Relaxed structures: IrPtCuAl

In IrPtCuAl, one Pt atom in 8 was replaced by Fe, Pd or Au. All runs used one cell of 32 atoms, in which the atoms and the lattice relaxed.

IrPtCuAl (F-43m), relaxed in PBEsol:
{"group": "F-43m", "cell": {"a": 5.969}, "sites": [["Al", "4c", 0.25, 0.25, 0.25], ["Cu", "4d", 0.25, 0.25, 0.75], ["Ir", "4a", 0, 0, 0], ["Pt", "4b", 0, 0, 0.5]]}

IrPtCuAl (F-43m), relaxed in r2SCAN+rVV10:
{"group": "F-43m", "cell": {"a": 5.967}, "sites": [["Al", "4c", 0.25, 0.25, 0.25], ["Cu", "4d", 0.25, 0.25, 0.75], ["Ir", "4a", 0, 0, 0], ["Pt", "4b", 0, 0, 0.5]]}

Fe substituting for Pt in IrPtCuAl (F-43m), 1 in 8, spin-polarized, relaxed in r2SCAN:
{"group": "F-43m", "cell": {"a": 11.96}, "sites": [["Al", "16e", 0.1222, 0.1222, 0.8778], ["Al", "16e", 0.1255, 0.1255, 0.3745], ["Cu", "16e", 0.1257, 0.1257, 0.1257], ["Cu", "16e", 0.1269, 0.1269, 0.6269], ["Fe", "4d", 0.25, 0.25, 0.75], ["Ir", "4a", 0, 0, 0], ["Ir", "4b", 0, 0, 0.5], ["Ir", "24g", 0.0047, 0.25, 0.75], ["Pt", "4c", 0.25, 0.25, 0.25], ["Pt", "24f", 0, 0, 0.2517]]}

Fe substituting for Pt in IrPtCuAl (F-43m), 1 in 8, spin-polarized, relaxed in PBEsol:
{"group": "F-43m", "cell": {"a": 11.919}, "sites": [["Al", "16e", 0.1237, 0.1237, 0.8763], ["Al", "16e", 0.1254, 0.1254, 0.3746], ["Cu", "16e", 0.1255, 0.1255, 0.1255], ["Cu", "16e", 0.1276, 0.1276, 0.6276], ["Fe", "4d", 0.25, 0.25, 0.75], ["Ir", "4a", 0, 0, 0], ["Ir", "4b", 0, 0, 0.5], ["Ir", "24g", 0.0034, 0.25, 0.75], ["Pt", "4c", 0.25, 0.25, 0.25], ["Pt", "24f", 0, 0, 0.2515]]}

Fe substituting for Pt in IrPtCuAl (F-43m), 1 in 8, spin-polarized, relaxed in r2SCAN+rVV10:
{"group": "F-43m", "cell": {"a": 11.924}, "sites": [["Al", "16e", 0.1224, 0.1224, 0.8776], ["Al", "16e", 0.1255, 0.1255, 0.3745], ["Cu", "16e", 0.1257, 0.1257, 0.1257], ["Cu", "16e", 0.127, 0.127, 0.627], ["Fe", "4d", 0.25, 0.25, 0.75], ["Ir", "4a", 0, 0, 0], ["Ir", "4b", 0, 0, 0.5], ["Ir", "24g", 0.0046, 0.25, 0.75], ["Pt", "4c", 0.25, 0.25, 0.25], ["Pt", "24f", 0, 0, 0.2517]]}

Pd substituting for Pt in IrPtCuAl (F-43m), 1 in 8, relaxed in r2SCAN:
{"group": "F-43m", "cell": {"a": 11.968}, "sites": [["Al", "16e", 0.1249, 0.1249, 0.3751], ["Al", "16e", 0.1251, 0.1251, 0.8749], ["Cu", "16e", 0.1249, 0.1249, 0.1249], ["Cu", "16e", 0.1257, 0.1257, 0.6257], ["Ir", "4a", 0, 0, 0], ["Ir", "4b", 0, 0, 0.5], ["Ir", "24g", 0.0001, 0.25, 0.25], ["Pd", "4d", 0.25, 0.25, 0.75], ["Pt", "4c", 0.25, 0.25, 0.25], ["Pt", "24f", 0, 0, 0.2503]]}

Pd substituting for Pt in IrPtCuAl (F-43m), 1 in 8, relaxed in PBEsol:
{"group": "F-43m", "cell": {"a": 11.936}, "sites": [["Al", "16e", 0.1249, 0.1249, 0.3751], ["Al", "16e", 0.1252, 0.1252, 0.8748], ["Cu", "16e", 0.1249, 0.1249, 0.1249], ["Cu", "16e", 0.1257, 0.1257, 0.6257], ["Ir", "4a", 0, 0, 0], ["Ir", "4b", 0, 0, 0.5], ["Ir", "24g", 0.0002, 0.25, 0.25], ["Pd", "4d", 0.25, 0.25, 0.75], ["Pt", "4c", 0.25, 0.25, 0.25], ["Pt", "24f", 0, 0, 0.2502]]}

Pd substituting for Pt in IrPtCuAl (F-43m), 1 in 8, relaxed in r2SCAN+rVV10:
{"group": "F-43m", "cell": {"a": 11.932}, "sites": [["Al", "16e", 0.1249, 0.1249, 0.3751], ["Al", "16e", 0.1251, 0.1251, 0.8749], ["Cu", "16e", 0.1249, 0.1249, 0.1249], ["Cu", "16e", 0.1257, 0.1257, 0.6257], ["Ir", "4a", 0, 0, 0], ["Ir", "4b", 0, 0, 0.5], ["Ir", "24g", 0.0002, 0.25, 0.25], ["Pd", "4d", 0.25, 0.25, 0.75], ["Pt", "4c", 0.25, 0.25, 0.25], ["Pt", "24f", 0, 0, 0.2503]]}

Au substituting for Pt in IrPtCuAl (F-43m), 1 in 8, relaxed in r2SCAN:
{"group": "F-43m", "cell": {"a": 11.992}, "sites": [["Al", "16e", 0.1227, 0.1227, 0.8773], ["Al", "16e", 0.1251, 0.1251, 0.3749], ["Au", "4d", 0.25, 0.25, 0.75], ["Cu", "16e", 0.1248, 0.1248, 0.6248], ["Cu", "16e", 0.1251, 0.1251, 0.1251], ["Ir", "4a", 0, 0, 0], ["Ir", "4b", 0, 0, 0.5], ["Ir", "24g", 0.0002, 0.25, 0.75], ["Pt", "4c", 0.25, 0.25, 0.25], ["Pt", "24f", 0, 0, 0.2505]]}

Au substituting for Pt in IrPtCuAl (F-43m), 1 in 8, relaxed in PBEsol:
{"group": "F-43m", "cell": {"a": 11.959}, "sites": [["Al", "16e", 0.1229, 0.1229, 0.8771], ["Al", "16e", 0.1251, 0.1251, 0.3749], ["Au", "4d", 0.25, 0.25, 0.75], ["Cu", "16e", 0.1248, 0.1248, 0.6248], ["Cu", "16e", 0.1251, 0.1251, 0.1251], ["Ir", "4a", 0, 0, 0], ["Ir", "4b", 0, 0, 0.5], ["Ir", "24g", 0.0002, 0.25, 0.75], ["Pt", "4c", 0.25, 0.25, 0.25], ["Pt", "24f", 0, 0, 0.2504]]}

Au substituting for Pt in IrPtCuAl (F-43m), 1 in 8, relaxed in r2SCAN+rVV10:
{"group": "F-43m", "cell": {"a": 11.955}, "sites": [["Al", "16e", 0.1228, 0.1228, 0.8772], ["Al", "16e", 0.1251, 0.1251, 0.3749], ["Au", "4d", 0.25, 0.25, 0.75], ["Cu", "16e", 0.1248, 0.1248, 0.6248], ["Cu", "16e", 0.1251, 0.1251, 0.1251], ["Ir", "4a", 0, 0, 0], ["Ir", "4b", 0, 0, 0.5], ["Ir", "24g", 0.0002, 0.25, 0.75], ["Pt", "4c", 0.25, 0.25, 0.25], ["Pt", "24f", 0, 0, 0.2505]]}
